Relaxed structures: Ga2AsSb

The outermost plane of As on both faces of a (11-20) film of Ga2AsSb was replaced by N or P. The film has 16 atoms in its cell. They relaxed, at the in-plane lattice that an earlier step gave it.

A (11-20) film of Ga2AsSb, about 8 Å thick ({110} on the underlying cubic axes), relaxed in PBEsol:
16
Lattice="7.2225 -0.0001 0 -2.4033 6.8044 0 0 0 19.2497" pbc="T T F"
Sb 1.218 4.212 6.037
As 6.049 0.855 6.427
Ga 1.503 6.643 6.975
Ga -1.01 3.22 7.073
Ga 2.355 3.553 8.351
Ga 7.004 0.048 8.556
As 4.684 4.342 8.62
Sb 2.287 0.94 8.69
As 5.886 0.94 10.629
Sb 1.086 4.342 10.56
Ga 5.803 3.45 10.693
Ga 3.557 0.151 10.899
Ga -2.212 6.622 12.176
Ga 2.705 3.241 12.275
As 4.847 4.257 12.823
Sb 2.42 0.81 13.213

A (11-20) film of Ga2AsSb, about 8 Å thick ({110} on the underlying cubic axes), with N for the outermost As, relaxed in PBEsol:
16
Lattice="7.2225 -0.0001 0 -2.4033 6.8044 0 0 0 20.1766" pbc="T T F"
Sb 1.298 4.18 6.686
Ga 1.789 6.788 7.497
N 5.81 0.987 7.637
Ga 6.163 2.875 7.619
Ga 6.945 0.113 8.939
Sb 2.259 0.961 8.985
Ga 2.356 3.568 9.009
As 4.692 4.343 9.034
As 5.893 0.94 11.142
Ga 3.558 0.166 11.168
Ga 5.743 3.515 11.237
Sb 1.058 4.364 11.191
N 4.608 4.389 12.54
Ga 4.961 6.277 12.558
Ga 2.991 3.386 12.68
Sb 2.5 0.777 13.49

A (11-20) film of Ga2AsSb, about 8 Å thick ({110} on the underlying cubic axes), with P for the outermost As, relaxed in PBEsol:
16
Lattice="7.2225 -0.0001 0 -2.4033 6.8044 0 0 0 20.1766" pbc="T T F"
Sb 1.224 4.21 6.525
P 6.011 0.874 7.013
Ga 1.541 6.659 7.453
Ga -1.012 3.174 7.553
Ga 2.357 3.556 8.837
Ga 6.998 0.056 9.004
Sb 2.283 0.943 9.134
As 4.687 4.343 9.079
Sb 1.082 4.346 11.042
As 5.889 0.94 11.098
Ga 5.797 3.458 11.173
Ga 3.559 0.154 11.339
Ga -2.214 6.576 12.624
Ga 2.743 3.256 12.724
P 4.809 4.276 13.164
Sb 2.426 0.808 13.652
